Magnetic moments of MgAg2CoF7 (Ima2)

The starting structure is that of Na2MgAlF7 (Ima2), with Al replaced by Co, and Na replaced by Ag.

Method
VASP relaxed the atoms and the lattice in PBE+U, with PBE PAW potentials (F, Mg, Co, Ag), a 520 eV cutoff, Gaussian smearing of 0.05 eV, U = 3.32 eV on Co d and 4×4×4 k-points along the computed cell's own vectors. r2SCAN was run once at that geometry, with no U, from the same starting spins. The spins are collinear and spin–orbit coupling is left out, so no moment has an orbital part. An atom's moment is the part within a sphere round it, so the atoms' moments needn't add up to the cell's. In a test, such moments on V to Ni lay typically 0.2 to 0.4 μB from measured ordered moments. In a test, a search of spin orders like the one below ended with antiparallel spins for three in four known antiferromagnets, and with parallel ones for seven in eight ferromagnets.

Computing times, on virtual CPUs of a shared server
Method | k-points | Work | Runs | Total CPU time
PBE+U (VASP) | 4×4×4 | 1 cell of 22 atoms, relaxed | 11 | 9 h
r2SCAN (VASP) | 4×4×4 | 1 cell of 22 atoms, fixed geometry | 1 | 14 h
A total includes any relaxation, mostly from another method's geometry, and further runs for band edges, spin states, other properties or references, whose cells and meshes can differ.

The PBE+U formation energy is against the pure elements, each relaxed by the same method but with no U on Co. It includes the fitted corrections of Wang et al. (2021) that the Materials Project uses: −0.462 eV for each F and −1.638 eV for each Co. In a test on known compounds, such values lay typically 0.05 eV per atom from measured enthalpies, and over 0.18 in one case of ten. It doesn't show whether the crystal is stable against other compounds.

Structure
The crystal is orthorhombic (Ima2). Its 22-atom cell in extended XYZ format, in Å:
22
Lattice="-5.2335 3.8269 3.687 5.2335 -3.8269 3.687 5.2335 3.8269 -3.687" pbc="T T T"
F 4.021 -0.519 4.454
F 1.213 4.346 0.767
F 4.021 4.346 0.767
F 1.213 -0.519 4.454
F 4.025 -0.521 1.606
F 6.442 0.521 1.606
F 4.025 4.348 -2.081
F 1.209 -0.521 1.606
F 7.85 1.232 -0.659
F -2.617 2.595 3.028
F 0.953 1.718 3.035
F 4.281 2.109 -0.652
F 0.953 2.109 -0.652
F 4.281 1.718 3.035
Mg -2.617 1.92 4.873
Mg 7.85 1.907 1.186
Co 0 0 3.028
Co 5.233 0 3.028
Ag 2.617 1.842 4.893
Ag 2.617 1.985 1.206
Ag 0 0 6.728
Ag 0 3.827 3.041

Spin moments in μB, in the same order of atoms:
PBE+U: −0.08 −0.08 0.08 0.08 −0.09 −0.09 0.09 0.09 0.00 0.00 0.10 0.10 −0.10 −0.10 0.00 0.00 3.20 −3.20 0.00 0.00 −0.07 0.07
r2SCAN: −0.09 −0.09 0.09 0.09 −0.09 −0.09 0.09 0.09 0.00 0.00 0.11 0.11 −0.11 −0.11 0.00 0.00 3.17 −3.17 0.00 0.00 −0.07 0.07

Results
Property | Method and value
Net spin moment of the 22-atom cell | PBE+U gives 0.00 μB, r2SCAN gives 0.00 μB
Formation energy | PBE+U gives −2.321 eV/atom
Volume | PBE+U gives 13.43 Å³ per atom

In PBE+U the state given has antiparallel spins that cancel, and a gap at the computed k-points. Its spins started with sizes of 4 μB on Co. The crystal was first relaxed from a start with parallel spins, and one other pattern of signs was then tried at that geometry. That lay 4 meV per atom of Co below the first state, so it was relaxed in its turn and is the one given. The first had parallel spins, with a net moment of 8.00 μB for this cell. So small a difference leaves the true order open. The same was done from low starting moments on Co, which ended 34 meV per atom higher, with no moment on Co. The relaxation kept the symmetry of the atoms and their starting spins. Any distortions of under 0.02 Å were then averaged out.